Relaxed structures: TaMo2ReS8

One point defect at a time was put into TaMo2ReS8: S vacancy (site 2 of 4); Re interstitial. The perfect cell has 24 atoms. Its lattice was held, and the atoms relaxed.

TaMo2ReS8 (Pmm2), relaxed in r2SCAN+rVV10 (VASP):
{"group": "Pmm2", "cell": {"a": 3.187, "b": 12.443, "c": 5.521}, "sites": [["Mo", "1a", 0, 0, 0.6659], ["Mo", "1c", 0.5, 0, 0.1658], ["Re", "1d", 0.5, 0.5, 0.8357], ["S", "2g", 0, 0.1247, 0.3326], ["S", "2g", 0, 0.3752, 0.6734], ["S", "2h", 0.5, 0.1247, 0.8323], ["S", "2h", 0.5, 0.3724, 0.1602], ["Ta", "1b", 0, 0.5, 0.3354]]}

A neutral S vacancy (site 2 of 4) in TaMo2ReS8 (Pmm2), 24-atom cell, relaxed in r2SCAN+rVV10 (VASP):
23
Lattice="-5.521 -3.1875 0 -5.521 3.1875 0 0 0 -12.4429" pbc="T T T"
Mo -4.606 -1.594 -12.433
Mo -7.366 0 -12.428
Mo -1.845 0 -12.428
Mo -4.606 1.594 -12.427
S -6.442 -1.594 -10.877
S -9.207 0.004 -10.878
S -3.686 -0.004 -10.878
S -6.447 1.594 -10.876
S -7.295 -0.017 -7.776
S -1.774 0.017 -7.776
S -4.639 1.594 -7.83
Re -6.401 -1.594 -6.197
Ta -9.216 0.026 -6.244
Ta -3.695 -0.026 -6.244
Re -6.437 1.594 -6.241
S -7.351 -0.011 -4.691
S -1.83 0.011 -4.691
S -4.613 1.594 -4.662
S -4.63 -1.594 -4.633
S -6.448 -1.594 -1.539
S -9.205 -0.002 -1.539
S -3.684 0.002 -1.539
S -6.446 1.594 -1.536

A neutral S vacancy (site 2 of 4) in TaMo2ReS8 (Pmm2), 24-atom cell, relaxed in rev-vdW-DF2 (VASP):
23
Lattice="-5.5096 -3.1818 0 -5.5096 3.1818 0 0 0 -12.3585" pbc="T T T"
Mo -4.596 -1.591 -12.355
Mo -7.35 0 -12.349
Mo -1.84 0 -12.349
Mo -4.596 1.591 -12.349
S -6.428 -1.591 -10.786
S -9.188 0.004 -10.787
S -3.678 -0.004 -10.787
S -6.434 1.591 -10.786
S -4.629 1.591 -7.799
S -7.28 -0.016 -7.744
S -1.771 0.016 -7.744
Re -6.381 -1.591 -6.152
Ta -9.203 0.032 -6.2
Ta -3.693 -0.032 -6.2
Re -6.421 1.591 -6.194
S -4.621 -1.591 -4.564
S -7.338 -0.012 -4.631
S -1.829 0.012 -4.631
S -4.601 1.591 -4.603
S -6.435 -1.591 -1.557
S -9.185 -0.002 -1.557
S -3.676 0.002 -1.557
S -6.432 1.591 -1.555

A neutral Re interstitial in TaMo2ReS8 (Pmm2), 24-atom cell, relaxed in r2SCAN+rVV10 (VASP):
25
Lattice="-5.521 -3.1875 0 -5.521 3.1875 0 0 0 -12.4429" pbc="T T T"
Mo -4.521 -1.572 -12.24
Mo -7.292 0.017 -12.189
Mo -1.812 0.017 -12.214
Mo -4.521 1.607 -12.24
S -6.378 -1.58 -10.688
S -9.135 0.017 -10.692
S -3.644 0.017 -10.678
S -6.378 1.615 -10.688
S -4.639 -1.568 -7.877
S -1.833 0.017 -7.851
S -4.639 1.603 -7.877
S -7.331 0.017 -7.818
Re -6.434 -1.61 -6.304
Ta -9.241 0.017 -6.302
Ta -3.684 0.017 -6.271
Re -6.434 1.645 -6.304
S -7.353 0.017 -4.792
S -4.661 -1.579 -4.689
S -1.82 0.017 -4.717
S -4.661 1.614 -4.689
Re -7.229 0.017 -2.573
S -6.371 -1.628 -1.371
S -9.143 0.017 -1.435
S -6.371 1.663 -1.371
S -3.621 0.017 -1.338

A neutral Re interstitial in TaMo2ReS8 (Pmm2), 24-atom cell, relaxed in rev-vdW-DF2 (VASP):
25
Lattice="-5.5096 -3.1818 0 -5.5096 3.1818 0 0 0 -12.3585" pbc="T T T"
Mo -4.52 -1.566 -12.132
Mo -7.288 0.017 -12.091
Mo -1.813 0.017 -12.115
Mo -4.52 1.601 -12.132
S -6.376 -1.575 -10.577
S -9.121 0.017 -10.577
S -3.637 0.017 -10.562
S -6.376 1.609 -10.577
S -4.618 -1.563 -7.868
S -4.618 1.597 -7.868
S -7.305 0.017 -7.809
S -1.822 0.017 -7.841
Re -6.406 -1.612 -6.281
Ta -9.219 0.017 -6.279
Re -6.406 1.646 -6.281
Ta -3.67 0.017 -6.241
S -7.325 0.017 -4.781
S -1.805 0.017 -4.67
S -4.64 -1.578 -4.643
S -4.64 1.613 -4.643
Re -7.242 0.017 -2.562
S -6.356 -1.631 -1.368
S -9.159 0.017 -1.421
S -6.356 1.665 -1.368
S -3.622 0.017 -1.331
